Relaxed structures: Sc2In

Films of Sc2In with (10-10) faces were cut to different thicknesses. Each has the bulk's composition, and bare surfaces. The in-plane lattice was held at the bulk's, and all atoms relaxed.

The (10-10) surface of Sc2In (P63/mmc), 12.9 Å film, relaxed in PBEsol (GPAW):
18
Lattice="4.9816 0 0 0 6.19 0 0 0 24.5042" pbc="T T F"
Sc 0 4.642 6.504
In 0 1.547 6.562
Sc 2.491 0.016 7.88
Sc 2.491 3.079 7.88
Sc 0 1.547 9.376
In 0 4.642 9.388
In 2.491 1.547 10.838
Sc 2.491 4.642 10.783
Sc 0 0 12.252
Sc 0 3.095 12.252
Sc 2.491 1.547 13.721
In 2.491 4.642 13.666
In 0 1.547 15.116
Sc 0 4.642 15.128
Sc 2.491 3.111 16.624
Sc 2.491 6.174 16.624
In 0 4.642 17.942
Sc 0 1.547 18
